Relaxed structures: FeRu5Sn6

In FeRu5Sn6, every Fe atom was replaced by Mn or Co. Each began in the structure of FeRu5Sn6, and the atoms and the lattice relaxed within its symmetry.

FeRu5Sn6 (C2/m), spin-polarized, relaxed in r2SCAN (our DFT code):
{"group": "C2/m", "cell": {"a": 10.96, "b": 8.814, "c": 5.408, "beta": 116.39}, "sites": [["Fe", "2c", 0, 0, 0.5], ["Ru", "2a", 0, 0, 0], ["Ru", "2b", 0, 0.5, 0], ["Ru", "2d", 0, 0.5, 0.5], ["Ru", "4i", 0.2419, 0, 0.5279], ["Sn", "4i", 0.247, 0.5, 0.9723], ["Sn", "8j", 0.0889, 0.2522, 0.3292]]}

FeRu5Sn6 (C2/m), spin-polarized, relaxed in BEEF-vdW (VASP):
{"group": "C2/m", "cell": {"a": 11.066, "b": 8.89, "c": 5.487, "beta": 116.41}, "sites": [["Fe", "2c", 0, 0, 0.5], ["Ru", "2a", 0, 0, 0], ["Ru", "2b", 0, 0.5, 0], ["Ru", "2d", 0, 0.5, 0.5], ["Ru", "4i", 0.2424, 0, 0.5255], ["Sn", "4i", 0.2467, 0.5, 0.975], ["Sn", "8j", 0.0878, 0.2518, 0.3292]]}

FeRu5Sn6 (C2/m), spin-polarized, relaxed in r2SCAN+rVV10 (our DFT code):
{"group": "C2/m", "cell": {"a": 10.922, "b": 8.782, "c": 5.391, "beta": 116.39}, "sites": [["Fe", "2c", 0, 0, 0.5], ["Ru", "2a", 0, 0, 0], ["Ru", "2b", 0, 0.5, 0], ["Ru", "2d", 0, 0.5, 0.5], ["Ru", "4i", 0.2421, 0, 0.5278], ["Sn", "4i", 0.247, 0.5, 0.9725], ["Sn", "8j", 0.0889, 0.252, 0.3292]]}

FeRu5Sn6 (C2/m), spin-polarized, relaxed in HSE06 (our DFT code):
{"group": "C2/m", "cell": {"a": 10.929, "b": 8.804, "c": 5.383, "beta": 116.29}, "sites": [["Fe", "2c", 0, 0, 0.5], ["Ru", "2a", 0, 0, 0], ["Ru", "2b", 0, 0.5, 0], ["Ru", "2d", 0, 0.5, 0.5], ["Ru", "4i", 0.2418, 0, 0.5273], ["Sn", "4i", 0.2478, 0.5, 0.9722], ["Sn", "8j", 0.0904, 0.2528, 0.328]]}

FeRu5Sn6 (C2/m), spin-polarized, relaxed in HISS (our DFT code):
{"group": "C2/m", "cell": {"a": 10.895, "b": 8.823, "c": 5.376, "beta": 116.77}, "sites": [["Fe", "2c", 0, 0, 0.5], ["Ru", "2a", 0, 0, 0], ["Ru", "2b", 0, 0.5, 0], ["Ru", "2d", 0, 0.5, 0.5], ["Ru", "4i", 0.2425, 0, 0.5222], ["Sn", "4i", 0.2483, 0.5, 0.9756], ["Sn", "8j", 0.0904, 0.2526, 0.3288]]}

MnRu5Sn6 (C2/m), spin-polarized, relaxed in PBEsol (our DFT code):
{"group": "C2/m", "cell": {"a": 10.923, "b": 8.729, "c": 5.41, "beta": 116.7}, "sites": [["Mn", "2c", 0, 0, 0.5], ["Ru", "2a", 0, 0, 0], ["Ru", "2b", 0, 0.5, 0], ["Ru", "2d", 0, 0.5, 0.5], ["Ru", "4i", 0.2443, 0, 0.523], ["Sn", "4i", 0.2467, 0.5, 0.9773], ["Sn", "8j", 0.0881, 0.2518, 0.3288]]}

MnRu5Sn6 (C2/m), spin-polarized, relaxed in r2SCAN+rVV10 (our DFT code):
{"group": "C2/m", "cell": {"a": 10.988, "b": 8.773, "c": 5.413, "beta": 116.46}, "sites": [["Mn", "2c", 0, 0, 0.5], ["Ru", "2a", 0, 0, 0], ["Ru", "2b", 0, 0.5, 0], ["Ru", "2d", 0, 0.5, 0.5], ["Ru", "4i", 0.2438, 0, 0.5226], ["Sn", "4i", 0.2469, 0.5, 0.9764], ["Sn", "8j", 0.0898, 0.2527, 0.3272]]}

MnRu5Sn6 (C2/m), spin-polarized, relaxed in HSE06 (our DFT code):
{"group": "C2/m", "cell": {"a": 11.006, "b": 8.836, "c": 5.412, "beta": 116.77}, "sites": [["Mn", "2c", 0, 0, 0.5], ["Ru", "2a", 0, 0, 0], ["Ru", "2b", 0, 0.5, 0], ["Ru", "2d", 0, 0.5, 0.5], ["Ru", "4i", 0.2429, 0, 0.5173], ["Sn", "4i", 0.2453, 0.5, 0.9764], ["Sn", "8j", 0.0905, 0.2545, 0.3274]]}

MnRu5Sn6 (C2/m), spin-polarized, relaxed in HISS (our DFT code):
{"group": "C2/m", "cell": {"a": 11.027, "b": 8.849, "c": 5.406, "beta": 117.57}, "sites": [["Mn", "2c", 0, 0, 0.5], ["Ru", "2a", 0, 0, 0], ["Ru", "2b", 0, 0.5, 0], ["Ru", "2d", 0, 0.5, 0.5], ["Ru", "4i", 0.2428, 0, 0.515], ["Sn", "4i", 0.2438, 0.5, 0.9762], ["Sn", "8j", 0.0908, 0.2552, 0.3289]]}

CoRu5Sn6 (C2/m), spin-polarized, relaxed in BEEF-vdW (VASP) (doubtful):
{"group": "C2/m", "cell": {"a": 11.036, "b": 8.802, "c": 5.54, "beta": 116.97}, "sites": [["Co", "2c", 0, 0, 0.5], ["Ru", "2a", 0, 0, 0], ["Ru", "2b", 0, 0.5, 0], ["Ru", "2d", 0, 0.5, 0.5], ["Ru", "4i", 0.2445, 0, 0.518], ["Sn", "4i", 0.2486, 0.5, 0.985], ["Sn", "8j", 0.0849, 0.2492, 0.3298]]}

CoRu5Sn6 (C2/m), spin-polarized, relaxed in r2SCAN+rVV10 (our DFT code):
{"group": "C2/m", "cell": {"a": 10.896, "b": 8.75, "c": 5.403, "beta": 116.49}, "sites": [["Co", "2c", 0, 0, 0.5], ["Ru", "2a", 0, 0, 0], ["Ru", "2b", 0, 0.5, 0], ["Ru", "2d", 0, 0.5, 0.5], ["Ru", "4i", 0.2416, 0, 0.5235], ["Sn", "4i", 0.2475, 0.5, 0.9767], ["Sn", "8j", 0.0879, 0.2518, 0.329]]}

CoRu5Sn6 (C2/m), spin-polarized, relaxed in HSE06 (our DFT code):
{"group": "C2/m", "cell": {"a": 10.993, "b": 8.799, "c": 5.397, "beta": 117.46}, "sites": [["Co", "2c", 0, 0, 0.5], ["Ru", "2a", 0, 0, 0], ["Ru", "2b", 0, 0.5, 0], ["Ru", "2d", 0, 0.5, 0.5], ["Ru", "4i", 0.241, 0, 0.5234], ["Sn", "4i", 0.2465, 0.5, 0.974], ["Sn", "8j", 0.0894, 0.2533, 0.3311]]}

CoRu5Sn6 (C2/m), spin-polarized, relaxed in HISS (our DFT code):
{"group": "C2/m", "cell": {"a": 11.01, "b": 8.764, "c": 5.385, "beta": 117.81}, "sites": [["Co", "2c", 0, 0, 0.5], ["Ru", "2a", 0, 0, 0], ["Ru", "2b", 0, 0.5, 0], ["Ru", "2d", 0, 0.5, 0.5], ["Ru", "4i", 0.2415, 0, 0.5226], ["Sn", "4i", 0.2461, 0.5, 0.9734], ["Sn", "8j", 0.0898, 0.2531, 0.3324]]}
